Computed properties of In5BP3Sb3 (P3m1)

This crystal was built from In5GaP3Sb3 (P3m1; itself made from InP by substitution) by replacing Ga by B.

r2SCAN: meta-GGA DFT (VASP), gave the structure
PBEsol: plane-wave DFT (VASP), relaxed for itself
SevenNet-0: machine-learned potential, relaxed for itself

Computing times, on virtual CPUs of a shared Intel Xeon server
Method | k-points | One run
r2SCAN (VASP) | 7×7×1 | 3 min on 2 CPUs
PBEsol (VASP) | 7×7×1 | 2.7 min on 1 CPU
HSEsol (VASP) | 4×4×1 | 3.1 min on 12 CPUs
SevenNet-0 | n/a | under 1 s on 1 CPU
One run is the wall time to compute the 12-atom cell from scratch, at fixed geometry with those k-points, plus any analysis of its bands, orbitals and charges, which differs between methods.

The formation energy's elemental references include orthorhombic P. The hardness isn't simulated, but is estimated as 0.151 times the shear modulus, by Teter's empirical rule. In tests on known covalent crystals, that was typically within 20% of the measured hardness, and at times 50% off. It leaves out the hardening of real samples by alloying, dopants and other defects.

The crystal is trigonal (P3m1). Its primitive cell in POSCAR format:
In5BP3Sb3
1.0
0 2.1244 -3.6796
0 2.1244 3.6796
21.1221 0 0
P B In Sb
3 1 5 3
Direct
0 0 0.1207
0.6667 0.3333 0.4702
0.3333 0.6667 0.7704
0.3333 0.6667 0.6778
0 0 0.0005
0.3333 0.6667 0.1594
0.6667 0.3333 0.3503
0 0 0.5098
0.6667 0.3333 0.8103
0.3333 0.6667 0.2929
0 0 0.6441
0.6667 0.3333 0.9436

Formation energy (eV/atom): r2SCAN gives −0.092, PBEsol gives 0.047, SevenNet-0 gives 0.024
Volume per atom (Å³): r2SCAN gives 27.52, PBEsol gives 27.07, SevenNet-0 gives 28.16
Bulk modulus (GPa): r2SCAN gives 58, PBEsol gives 57, SevenNet-0 gives 47
Vickers hardness estimate (GPa): r2SCAN gives 4.4, PBEsol gives 4.1, SevenNet-0 gives 2.1

It has no band gap in r2SCAN. The hybrid HSE06 in the program VASP has no result, as it failed a test of convergence.

At 0 K, PBEsol finds no imaginary vibration at the zone centre.